Relaxed structures: InGa3P3Sb

Shear strain was applied to InGa3P3Sb between [010] and [100]. The strain is the decrease of the right angle between them, in hundredths of a radian. Indices refer to the conventional cell of the ordered crystal (Pm). Only the atoms relaxed in the strained cells.

InGa3P3Sb (Pm), relaxed in HSE06 (our DFT code):
{"group": "Pm", "cell": {"a": 7.036, "b": 4.063, "c": 7.055, "beta": 109.64}, "sites": [["Ga", "1a", 0.5127, 0, 0.4849], ["Ga", "1a", 0.9977, 0, 0.0009], ["Ga", "1b", 0.5078, 0.5, 0.0186], ["In", "1b", 0.9797, 0.5, 0.493], ["P", "1a", 0.3773, 0, 0.1253], ["P", "1a", 0.8663, 0, 0.6364], ["P", "1b", 0.8709, 0.5, 0.1118], ["Sb", "1b", 0.3877, 0.5, 0.6291]]}

InGa3P3Sb (Pm), relaxed in BEEF-vdW (VASP):
{"group": "Pm", "cell": {"a": 7.142, "b": 4.114, "c": 7.156, "beta": 109.69}, "sites": [["Ga", "1a", 0.5132, 0, 0.484], ["Ga", "1a", 0.997, 0, 0.0006], ["Ga", "1b", 0.5083, 0.5, 0.0193], ["In", "1b", 0.9799, 0.5, 0.4931], ["P", "1a", 0.3777, 0, 0.1256], ["P", "1a", 0.8654, 0, 0.6361], ["P", "1b", 0.8705, 0.5, 0.1119], ["Sb", "1b", 0.388, 0.5, 0.6294]]}

InGa3P3Sb (Pm), relaxed in PBE0 (our DFT code):
{"group": "Pm", "cell": {"a": 7.031, "b": 4.057, "c": 7.055, "beta": 109.69}, "sites": [["Ga", "1a", 0.5128, 0, 0.4847], ["Ga", "1a", 0.9972, 0, 0.0007], ["Ga", "1b", 0.5076, 0.5, 0.0186], ["In", "1b", 0.9802, 0.5, 0.4932], ["P", "1a", 0.3769, 0, 0.1252], ["P", "1a", 0.8664, 0, 0.6362], ["P", "1b", 0.8708, 0.5, 0.1122], ["Sb", "1b", 0.3881, 0.5, 0.6292]]}

InGa3P3Sb (Pm), +2.25% shear strain between [010] and [100], relaxed in HSE06 (our DFT code):
8
Lattice="0.0793 7.0356 0.0003 4.0635 0.0457 0 -0.0267 -2.3711 -6.6454" pbc="T T T"
Sb 2.076 1.258 -4.18
P 4.105 4.631 -4.229
In 2.064 5.747 -3.276
Ga 0.039 2.457 -3.222
P 0.034 2.357 -0.833
P 2.1 5.885 -0.743
Ga 2.068 3.552 -0.123
Ga 4.137 7.064 -0.005

InGa3P3Sb (Pm), +2.25% shear strain between [010] and [100], relaxed in PBEsol (our DFT code):
8
Lattice="0.0789 7.0089 -0.0002 4.0426 0.0455 0 -0.0266 -2.3616 -6.6188" pbc="T T T"
Sb 2.072 1.253 -4.168
P 4.084 4.61 -4.217
In 2.052 5.723 -3.259
Ga 0.043 2.452 -3.203
P 0.032 2.348 -0.828
P 2.088 5.864 -0.736
Ga 2.055 3.539 -0.129
Ga 4.114 7.039 -0.009

InGa3P3Sb (Pm), +2.25% shear strain between [010] and [100], relaxed in r2SCAN (our DFT code):
8
Lattice="0.0792 7.0307 0.0009 4.0594 0.0456 0 -0.0267 -2.37 -6.6385" pbc="T T T"
Sb 2.077 1.258 -4.176
P 4.1 4.623 -4.228
In 2.061 5.74 -3.271
Ga 0.041 2.455 -3.22
P 0.033 2.359 -0.834
P 2.097 5.881 -0.737
Ga 2.066 3.551 -0.122
Ga 4.133 7.059 -0.004

InGa3P3Sb (Pm), +2.25% shear strain between [010] and [100], relaxed in BEEF-vdW (VASP):
8
Lattice="0.0802 7.1422 0.0021 4.1138 0.0463 0 -0.027 -2.4087 -6.7382" pbc="T T T"
P 4.156 4.695 -4.284
Sb 2.102 1.278 -4.24
Ga 0.039 2.499 -3.26
In 2.09 5.834 -3.321
P 0.032 2.395 -0.846
P 2.126 5.971 -0.753
Ga 2.093 3.608 -0.129
Ga 4.19 7.166 -0.002

InGa3P3Sb (Pm), +2.25% shear strain between [010] and [100], relaxed in PBE0 (our DFT code):
8
Lattice="0.0791 7.0311 0.0043 4.0565 0.0456 0 -0.0267 -2.3733 -6.6436" pbc="T T T"
Sb 2.068 1.259 -4.178
P 4.096 4.628 -4.223
In 2.059 5.745 -3.273
Ga 0.034 2.455 -3.218
P 0.037 2.353 -0.83
P 2.1 5.878 -0.742
Ga 2.068 3.547 -0.121
Ga 4.133 7.055 0

InGa3P3Sb (Pm), +4.5% shear strain between [010] and [100], relaxed in HSE06 (our DFT code):
8
Lattice="0.1585 7.0356 0.0003 4.0635 0.0913 0 -0.0534 -2.3711 -6.6454" pbc="T T T"
Sb 2.119 1.278 -4.179
P 4.146 4.677 -4.23
In 2.096 5.77 -3.276
Ga 0.077 2.457 -3.222
P 0.068 2.358 -0.832
P 2.168 5.908 -0.744
Ga 2.105 3.576 -0.122
Ga 4.212 7.111 -0.005

InGa3P3Sb (Pm), +4.5% shear strain between [010] and [100], relaxed in PBEsol (our DFT code):
8
Lattice="0.1577 7.0089 -0.0002 4.0426 0.091 0 -0.0531 -2.3616 -6.6188" pbc="T T T"
Sb 2.121 1.273 -4.167
P 4.122 4.655 -4.218
In 2.08 5.746 -3.259
Ga 0.086 2.451 -3.203
P 0.065 2.349 -0.828
P 2.156 5.887 -0.737
Ga 2.089 3.563 -0.128
Ga 4.187 7.086 -0.009

InGa3P3Sb (Pm), +4.5% shear strain between [010] and [100], relaxed in r2SCAN (our DFT code):
8
Lattice="0.1584 7.0307 0.0009 4.0594 0.0912 0 -0.0534 -2.37 -6.6385" pbc="T T T"
Sb 2.123 1.278 -4.175
P 4.14 4.668 -4.228
In 2.091 5.763 -3.271
Ga 0.082 2.455 -3.219
P 0.066 2.359 -0.834
P 2.164 5.904 -0.738
Ga 2.103 3.575 -0.122
Ga 4.206 7.107 -0.004

InGa3P3Sb (Pm), +4.5% shear strain between [010] and [100], relaxed in BEEF-vdW (VASP):
8
Lattice="0.1605 7.1422 0.0021 4.1138 0.0927 0 -0.0541 -2.4087 -6.7382" pbc="T T T"
P 4.197 4.74 -4.285
Sb 2.146 1.298 -4.239
Ga 0.078 2.497 -3.26
In 2.122 5.856 -3.321
P 0.067 2.396 -0.845
P 2.194 5.995 -0.754
Ga 2.132 3.633 -0.128
Ga 4.267 7.215 -0.002

InGa3P3Sb (Pm), +4.5% shear strain between [010] and [100], relaxed in PBE0 (our DFT code):
8
Lattice="0.1582 7.0311 0.0043 4.0565 0.0912 0.0001 -0.0533 -2.3733 -6.6436" pbc="T T T"
Sb 2.108 1.28 -4.177
P 4.135 4.675 -4.224
In 2.089 5.769 -3.274
Ga 0.069 2.456 -3.219
P 0.074 2.352 -0.83
P 2.17 5.899 -0.743
Ga 2.107 3.57 -0.119
Ga 4.21 7.101 0

InGa3P3Sb (Pm), +6.75% shear strain between [010] and [100], relaxed in HSE06 (our DFT code):
8
Lattice="0.2378 7.0356 0.0003 4.0635 0.137 0 -0.0801 -2.3711 -6.6454" pbc="T T T"
Sb 2.162 1.297 -4.178
P 4.188 4.722 -4.231
In 2.13 5.793 -3.277
Ga 0.114 2.457 -3.222
P 0.102 2.358 -0.833
P 2.237 5.93 -0.746
Ga 2.143 3.601 -0.12
Ga 4.287 7.159 -0.005

InGa3P3Sb (Pm), +6.75% shear strain between [010] and [100], relaxed in PBEsol (our DFT code):
8
Lattice="0.2366 7.0089 -0.0002 4.0426 0.1364 0 -0.0797 -2.3616 -6.6188" pbc="T T T"
Sb 2.169 1.291 -4.166
P 4.161 4.7 -4.219
In 2.109 5.769 -3.259
Ga 0.127 2.451 -3.203
P 0.098 2.35 -0.828
P 2.224 5.909 -0.738
Ga 2.124 3.588 -0.127
Ga 4.26 7.134 -0.009

InGa3P3Sb (Pm), +6.75% shear strain between [010] and [100], relaxed in r2SCAN (our DFT code):
8
Lattice="0.2375 7.0307 0.0009 4.0594 0.1369 0 -0.08 -2.37 -6.6385" pbc="T T T"
Sb 2.167 1.296 -4.174
P 4.182 4.712 -4.229
In 2.124 5.785 -3.271
Ga 0.12 2.455 -3.218
P 0.099 2.36 -0.834
P 2.232 5.927 -0.74
Ga 2.14 3.601 -0.121
Ga 4.281 7.155 -0.005

InGa3P3Sb (Pm), +6.75% shear strain between [010] and [100], relaxed in BEEF-vdW (VASP):
8
Lattice="0.2407 7.1422 0.0021 4.1138 0.139 0 -0.0811 -2.4087 -6.7382" pbc="T T T"
P 4.238 4.786 -4.287
Sb 2.19 1.317 -4.238
Ga 0.116 2.497 -3.259
In 2.153 5.879 -3.321
P 0.102 2.397 -0.845
P 2.263 6.018 -0.755
Ga 2.171 3.659 -0.126
Ga 4.342 7.265 -0.002

InGa3P3Sb (Pm), +6.75% shear strain between [010] and [100], relaxed in PBE0 (our DFT code):
8
Lattice="0.2374 7.0311 0.0043 4.0565 0.1369 0.0001 -0.08 -2.3733 -6.6436" pbc="T T T"
Sb 2.152 1.301 -4.174
P 4.173 4.721 -4.225
In 2.118 5.794 -3.276
Ga 0.108 2.457 -3.22
P 0.109 2.351 -0.83
P 2.24 5.92 -0.746
Ga 2.146 3.593 -0.115
Ga 4.286 7.147 0.001
